Trigonal KH3N3C3O3Cl from first principles

KH3N3C3O3Cl was built from LiH3N3C3O3Cl (R3m) by replacing Li by K.

We optimised the atoms and lattice with plane-wave r2SCAN in our DFT code, keeping the symmetry. We then ran the hybrid HSE06 (our DFT code) on the result. For comparison we relaxed it with PBEsol (our DFT code).

Computing times, on virtual CPUs of a shared AMD EPYC server
Method | k-points | One run
r2SCAN (our DFT code) | 5×5×5 | 39 s on 1 CPU
PBEsol (our DFT code) | 5×5×5 | 24 s on 1 CPU
r2SCAN (our DFT code, second run) | 5×5×5 | 22 s on 1 CPU
OFR2 (VASP) | 5×5×5 | not given
HISS (our DFT code) | 3×3×3 | 44 s on 1 CPU
HSE06 (our DFT code) | 3×3×3 | 38 s on 1 CPU
HSE06+BSE (VASP) | 4×4×4 | not given
One run is the wall time to compute the 14-atom cell from scratch, at fixed geometry with those k-points, plus any analysis of its bands, orbitals and charges, which differs between methods. The time of a method with +BSE in its name includes its semilocal bands and screening, but not the run whose gap it borrows.

The formation energy's elemental references include diamond-cubic C.

Band gap (eV): r2SCAN gives 5.25, HSE06 gives 6.23, PBEsol gives 4.76
Formation energy (eV/atom): r2SCAN gives −0.891, PBEsol gives −0.904
Volume per atom (Å³): r2SCAN gives 16.02, PBEsol gives 16.54
Mean static permittivity: r2SCAN gives 5.5, PBEsol gives 5.2
Long-wavelength refractive index: r2SCAN gives 1.46, PBEsol gives 1.48

In r2SCAN the gap is nearly direct; the valence edge is mainly Cl p; the conduction edge is mainly C p and O p. Excitons were added by the Bethe-Salpeter equation (HSE06+BSE, in VASP), on PBEsol bands moved rigidly to the gap of HSE06. In tests, such excitons' binding energies lay up to 35% above those of published calculations. The ions are held still. In a polar crystal their screening weakens the real binding, at times severalfold if it is well under 1 eV. The equation's k-mesh and limited bands can put its refractive index 5% off, or 10% near the absorption edge. HSE06's gap is often 1 to 3 eV too narrow in a wide-gap crystal, and about 1 eV in a thin film, which puts the excitons too low by as much, and an index up to 15% too high. In HSE06+BSE, the lowest direct exciton's binding energy is 3.66 eV, the lowest bright exciton's energy is 4.58 eV and the mean refractive index at 589 nm is 1.65. The binding energy counts from the smallest direct gap, and that exciton is dark or weak.

At 0 K, r2SCAN finds no imaginary vibration at the zone centre, though PBEsol finds almost no stiffness against one strain.

The crystal is trigonal (R3m). Its primitive cell in POSCAR format:
KH3N3C3O3Cl
1.0
4.1174 2.3772 3.818
-4.1174 2.3772 3.818
0 -4.7544 3.818
H K C N O Cl
3 1 3 3 3 1
Direct
0.4362 0.9327 0.4362
0.4362 0.4362 0.9327
0.9327 0.4362 0.4362
0.0454 0.0454 0.0454
0.6929 0.3972 0.6929
0.6929 0.6929 0.3972
0.3972 0.6929 0.6929
0.5032 0.7845 0.5032
0.5032 0.5032 0.7845
0.7845 0.5032 0.5032
0.7745 0.2232 0.7745
0.7745 0.7745 0.2232
0.2232 0.7745 0.7745
0.3045 0.3045 0.3045